Relaxed structures: Ta4Mo

In Ta4Mo, every Mo atom was replaced by V, Mn or Re. Each began in the structure of Ta4Mo, and the atoms and the lattice relaxed within its symmetry.

Ta4Mo (I4/m), relaxed in PBEsol (GPAW):
{"group": "I4/m", "cell": {"a": 7.302, "c": 3.222}, "sites": [["Mo", "2a", 0, 0, 0], ["Ta", "8h", 0.0932, 0.7081, 0.5]]}

Ta4V (I4/m), relaxed in PBEsol (GPAW):
{"group": "I4/m", "cell": {"a": 7.226, "c": 3.225}, "sites": [["Ta", "8h", 0.0948, 0.7083, 0.5], ["V", "2a", 0, 0, 0]]}

Ta4Re (I4/m), relaxed in PBEsol (GPAW):
{"group": "I4/m", "cell": {"a": 7.299, "c": 3.182}, "sites": [["Re", "2a", 0, 0, 0], ["Ta", "8h", 0.0952, 0.7073, 0.5]]}

Ta4Mn (I4/m), held on the lattice of Ta4Mo, relaxed in r2SCAN (VASP):
{"group": "I4/m", "cell": {"a": 7.364, "c": 3.244}, "sites": [["Mn", "2a", 0, 0, 0], ["Ta", "8h", 0.0897, 0.7147, 0.5]]}

Ta4Mn (I4/m), held on the lattice of Ta4Mo, relaxed in PBEsol (GPAW):
{"group": "I4/m", "cell": {"a": 7.302, "c": 3.222}, "sites": [["Mn", "2a", 0, 0, 0], ["Ta", "8h", 0.0908, 0.7131, 0.5]]}
